Relaxed structures: SrTiO3

The amount of Lu in SrTiO3 was varied, by putting it in place of one Sr atom in cells of 40 and 20 atoms. In each cell the atoms and the lattice relaxed.

Lu substituting for Sr in SrTiO3 (Pm-3m), 12.5% Lu, relaxed in PBE:
{"group": "Pm-3m", "cell": {"a": 7.854}, "sites": [["Lu", "1a", 0, 0, 0], ["O", "12i", 0, 0.2423, 0.2423], ["O", "12j", 0.2477, 0.2477, 0.5], ["Sr", "1b", 0.5, 0.5, 0.5], ["Sr", "3c", 0, 0.5, 0.5], ["Sr", "3d", 0, 0, 0.5], ["Ti", "8g", 0.2491, 0.2491, 0.2491]]}

Lu substituting for Sr in SrTiO3 (Pm-3m), 12.5% Lu, relaxed in r2SCAN:
{"group": "Pm-3m", "cell": {"a": 7.795}, "sites": [["Lu", "1a", 0, 0, 0], ["O", "12i", 0, 0.2421, 0.2421], ["O", "12j", 0.2477, 0.2477, 0.5], ["Sr", "1b", 0.5, 0.5, 0.5], ["Sr", "3c", 0, 0.5, 0.5], ["Sr", "3d", 0, 0, 0.5], ["Ti", "8g", 0.2491, 0.2491, 0.2491]]}

Lu substituting for Sr in SrTiO3 (Pm-3m), 25% Lu, spin-polarized, relaxed in PBE:
20
Lattice="3.9187 3.9187 3.9181 -3.9187 3.9187 -3.9181 -3.9187 3.9187 3.9181" pbc="T T T"
Ti -1.96 1.96 -1.959
O -1.921 1.921 0
Sr -3.919 3.919 0
Sr 0 3.919 0
O -5.917 5.917 0
O -1.922 5.916 0
O 0 1.918 1.916
O 0 5.918 1.917
O -5.919 7.837 1.916
O -1.919 7.837 1.917
Ti -1.959 1.959 1.959
Ti 1.959 1.959 1.959
O -2.002 3.919 2.004
O 2.001 3.919 2.003
O -3.919 5.836 2.004
Ti -1.959 5.879 1.958
O -3.919 9.838 2.003
Lu -3.915 3.923 3.913
Sr 0 3.919 3.918
O -1.999 5.838 3.918
